Relaxed structures: Ni2Si

In Ni2Si at 10 GPa, every Ni atom was replaced by Co, Pd or Pt. Each began in the structure of Ni2Si, and the atoms and the lattice relaxed at 10 GPa within its symmetry.

Co2Si (P63/mmc), at 10 GPa, relaxed in PBE (VASP):
{"group": "P6_3/mmc", "cell": {"a": 3.841, "c": 4.814}, "sites": [["Co", "2a", 0, 0, 0], ["Co", "2d", "1/3", "2/3", 0.75], ["Si", "2c", "1/3", "2/3", 0.25]]}

Pd2Si (P63/mmc), at 10 GPa, relaxed in PBE (VASP):
{"group": "P6_3/mmc", "cell": {"a": 4.15, "c": 5.507}, "sites": [["Pd", "2a", 0, 0, 0], ["Pd", "2d", "1/3", "2/3", 0.75], ["Si", "2c", "1/3", "2/3", 0.25]]}

Pt2Si (P63/mmc), at 10 GPa, relaxed in PBE (VASP) (doubtful):
{"group": "P6_3/mmc", "cell": {"a": 4.074, "c": 6.017}, "sites": [["Pt", "2a", 0, 0, 0], ["Pt", "2d", "1/3", "2/3", 0.75], ["Si", "2c", "1/3", "2/3", 0.25]]}
